Relaxed structures: Pb2ZrTiO6

Biaxial strain was applied to Pb2ZrTiO6 in the (001) plane. Positive strain is tensile. Indices refer to the conventional cell of the ordered crystal (Amm2). On the tetragonal axes of the simpler crystal in which Ti and Zr aren't told apart, (001) is of the type {001}. The atoms and the rest of the lattice relaxed, so that the only stress is the imposed one.

Pb2ZrTiO6 (Amm2), +0.75% biaxial strain in the (001) plane, relaxed in PBEsol (VASP):
{"group": "Amm2", "cell": {"a": 4.051, "b": 8.068, "c": 8.281}, "sites": [["O", "2a", 0, 0, 0.511], ["O", "2a", 0, 0, 0.9992], ["O", "2b", 0.5, 0, 0.2341], ["O", "2b", 0.5, 0, 0.7486], ["O", "4e", 0.5, 0.2405, 0.002], ["Pb", "4d", 0, 0.2325, 0.1881], ["Ti", "2b", 0.5, 0, 0.9632], ["Zr", "2b", 0.5, 0, 0.4736]]}

Pb2ZrTiO6 (Amm2), +1.5% biaxial strain in the (001) plane, relaxed in PBEsol (VASP):
{"group": "Amm2", "cell": {"a": 4.081, "b": 8.128, "c": 8.209}, "sites": [["O", "2a", 0, 0, 0.5083], ["O", "2a", 0, 0, 0.9997], ["O", "2b", 0.5, 0, 0.2333], ["O", "2b", 0.5, 0, 0.7487], ["O", "4e", 0.5, 0.2406, 0.0016], ["Pb", "4d", 0, 0.2318, 0.188], ["Ti", "2b", 0.5, 0, 0.9654], ["Zr", "2b", 0.5, 0, 0.4753]]}

Pb2ZrTiO6 (Amm2), +2.25% biaxial strain in the (001) plane, relaxed in PBEsol (VASP):
{"group": "Amm2", "cell": {"a": 4.111, "b": 8.188, "c": 8.148}, "sites": [["O", "2a", 0, 0, 0.0003], ["O", "2a", 0, 0, 0.5058], ["O", "2b", 0.5, 0, 0.2326], ["O", "2b", 0.5, 0, 0.7489], ["O", "4e", 0.5, 0.2407, 0.0013], ["Pb", "4d", 0, 0.2311, 0.1877], ["Ti", "2b", 0.5, 0, 0.9673], ["Zr", "2b", 0.5, 0, 0.4769]]}

Pb2ZrTiO6 (Amm2), +2.25% biaxial strain in the (001) plane, other dimensions held, relaxed in PBEsol (VASP):
{"group": "Amm2", "cell": {"a": 4.111, "b": 8.188, "c": 8.369}, "sites": [["O", "2a", 0, 0, 0.0007], ["O", "2a", 0, 0, 0.5096], ["O", "2b", 0.5, 0, 0.2383], ["O", "2b", 0.5, 0, 0.7516], ["O", "4e", 0.5, 0.24, 0.0033], ["Pb", "4d", 0, 0.2296, 0.1829], ["Ti", "2b", 0.5, 0, 0.9626], ["Zr", "2b", 0.5, 0, 0.4748]]}
